Relaxed structures: BaSe3

The crystal structure of BaSe3 was changed from P-421m to P4/mbm, Cmcm or C2/m. The composition was held, and the atoms and the lattice relaxed within each structure's symmetry.

BaSe3 (P-421m), relaxed in optB86b-vdW (VASP):
{"group": "P-42_1m", "cell": {"a": 7.291, "c": 4.177}, "sites": [["Ba", "2a", 0, 0, 0], ["Se", "2c", 0, 0.5, 0.8406], ["Se", "4e", 0.1938, 0.6938, 0.5107]]}

BaSe3 (P-421m), relaxed in rev-vdW-DF2 (CP2K):
{"group": "P-42_1m", "cell": {"a": 7.403, "c": 4.244}, "sites": [["Ba", "2a", 0, 0, 0], ["Se", "2c", 0, 0.5, 0.8346], ["Se", "4e", 0.1938, 0.6938, 0.5122]]}

BaSe3 (P4/mbm), unstable to distortion according to a learned potential, relaxed in PBEsol (our DFT code):
{"group": "P4/mbm", "cell": {"a": 7.312, "c": 3.874}, "sites": [["Ba", "2a", 0, 0, 0], ["Se", "2d", 0, 0.5, 0], ["Se", "4h", 0.1781, 0.6781, 0.5]]}

BaSe3 (P4/mbm), unstable to distortion according to a learned potential, relaxed in optB86b-vdW (VASP):
{"group": "P4/mbm", "cell": {"a": 7.379, "c": 3.917}, "sites": [["Ba", "2a", 0, 0, 0], ["Se", "2d", 0, 0.5, 0], ["Se", "4h", 0.1797, 0.6797, 0.5]]}

BaSe3 (P4/mbm), unstable to distortion according to a learned potential, relaxed in rev-vdW-DF2 (CP2K):
{"group": "P4/mbm", "cell": {"a": 7.489, "c": 3.962}, "sites": [["Ba", "2a", 0, 0, 0], ["Se", "2d", 0, 0.5, 0], ["Se", "4h", 0.1783, 0.6783, 0.5]]}

BaSe3 (Cmcm), relaxed in PBEsol (our DFT code):
{"group": "Cmcm", "cell": {"a": 8.223, "b": 10.702, "c": 5.836}, "sites": [["Ba", "4c", 0, 0.1454, 0.75], ["Se", "4c", 0, 0.2733, 0.25], ["Se", "8g", 0.2178, 0.1288, 0.25]]}

BaSe3 (Cmcm), relaxed in optB86b-vdW (VASP):
{"group": "Cmcm", "cell": {"a": 8.226, "b": 10.679, "c": 5.913}, "sites": [["Ba", "4c", 0, 0.1458, 0.75], ["Se", "4c", 0, 0.275, 0.25], ["Se", "8g", 0.2199, 0.127, 0.25]]}

BaSe3 (Cmcm), relaxed in rev-vdW-DF2 (CP2K):
{"group": "Cmcm", "cell": {"a": 8.371, "b": 10.787, "c": 6.02}, "sites": [["Ba", "4c", 0, 0.1482, 0.75], ["Se", "4c", 0, 0.2757, 0.25], ["Se", "8g", 0.2177, 0.1274, 0.25]]}

BaSe3 (C2/m), relaxed in PBEsol (our DFT code):
{"group": "C2/m", "cell": {"a": 10.332, "b": 5.026, "c": 4.422, "beta": 101.29}, "sites": [["Ba", "2a", 0, 0, 0], ["Se", "2d", 0, 0.5, 0.5], ["Se", "4i", 0.2434, 0.5, 0.4127]]}

BaSe3 (C2/m), relaxed in optB86b-vdW (VASP):
{"group": "C2/m", "cell": {"a": 10.466, "b": 5.088, "c": 4.415, "beta": 101.42}, "sites": [["Ba", "2a", 0, 0, 0], ["Se", "2d", 0, 0.5, 0.5], ["Se", "4i", 0.243, 0.5, 0.4093]]}

BaSe3 (C2/m), relaxed in rev-vdW-DF2 (CP2K):
{"group": "C2/m", "cell": {"a": 10.588, "b": 5.132, "c": 4.494, "beta": 100.91}, "sites": [["Ba", "2a", 0, 0, 0], ["Se", "2d", 0, 0.5, 0.5], ["Se", "4i", 0.2422, 0.5, 0.4097]]}
